Crystal record: Y3Cr6Si2 (I-42m)

The starting structure is that of Y3Ni6Ga2 (Im-3m), with Ni replaced by Cr, and Ga replaced by Si.

Method
VASP relaxed the atoms and the lattice in PBE, with PBE PAW potentials (Si, Cr_pv, Y_sv), a 520 eV cutoff, Gaussian smearing of 0.1 eV and 4×4×4 k-points along the computed cell's own vectors. The spins are collinear and spin–orbit coupling is left out, so no moment has an orbital part. An atom's moment is the part within a sphere round it, so the atoms' moments needn't add up to the cell's. In a test, such moments on V to Ni lay typically 0.2 to 0.4 μB from measured ordered moments. In a test, a search of spin orders like the one below ended with antiparallel spins for three in four known antiferromagnets, and with parallel ones for seven in eight ferromagnets.

Computing times, on virtual CPUs of a shared server
Method | k-points | Work | Runs | Total CPU time
PBE (VASP) | 4×4×4 | 1 cell of 22 atoms, relaxed | 12 | 17 h
A total includes any relaxation, mostly from another method's geometry, and further runs for band edges, spin states, other properties or references, whose cells and meshes can differ.

The PBE formation energy is against the pure elements, each relaxed by the same method, and has no fitted corrections. In a test on known compounds, such values lay typically 0.05 eV per atom from measured enthalpies, and over 0.18 in one case of ten. It doesn't show whether the crystal is stable against other compounds.

Results
Net spin moment of the 22-atom cell: PBE gives 0.00 μB
Formation energy: PBE gives −0.021 eV/atom
Volume: PBE gives 17.51 Å³ per atom

In PBE the state given has antiparallel spins that cancel, and no gap or one of under 0.1 eV. Its spins started with sizes of 3 μB on Cr. The crystal was first relaxed from a start with parallel spins, and two other patterns of signs were then tried at that geometry. The lower lay 14 meV per atom of Cr below the first state, so it was relaxed in its turn and is the one given. The first had no atom with a moment of 0.1 μB or more, with a net moment of 0.00 μB for this cell. An order that wasn't tried may lie lower. The relaxation kept the symmetry of the atoms and their starting spins. Any distortions of under 0.02 Å were then averaged out. The crystal started in the space group Im-3m and ended in I-42m. That change may belong to this one state at 0 K, and need not be seen in a sample.

Structure
The crystal is tetragonal (I-42m). Its 22-atom cell in fractional coordinates:
a, b, c = 7.939, 7.939, 7.939 Å; α, β, γ = 109.26°, 109.58°, 109.58°
Si 0 0.0099 0.5087
Si 0 0.5087 0.0099
Si 0.4988 0.9901 0.9901
Si 0.5012 0.4913 0.4913
Cr 0.345 0.3327 0.6684
Cr 0.655 0.9877 0.3234
Cr 0 0.6629 0.3622
Cr 0.655 0.3234 0.9877
Cr 0.345 0.6684 0.3327
Cr 0 0.3622 0.6629
Cr 0.3358 0.6673 0.0123
Cr 0.3358 0.0123 0.6673
Cr 0.6993 0.3371 0.3371
Cr 0.6642 0.6766 0.3316
Cr 0.6642 0.3316 0.6766
Cr 0.3007 0.6378 0.6378
Y 0.7233 0.7233 0
Y 0.2767 0 0.2767
Y 0 0.2575 0.2575
Y 0.2767 0.2767 0
Y 0.7233 0 0.7233
Y 0 0.7425 0.7425

Spin moments in μB, in the same order of atoms:
PBE: −0.03 −0.03 0.03 0.03 2.36 2.36 2.65 2.36 2.36 2.65 −2.36 −2.36 −2.65 −2.36 −2.36 −2.65 0.00 0.00 −0.10 0.00 0.00 0.10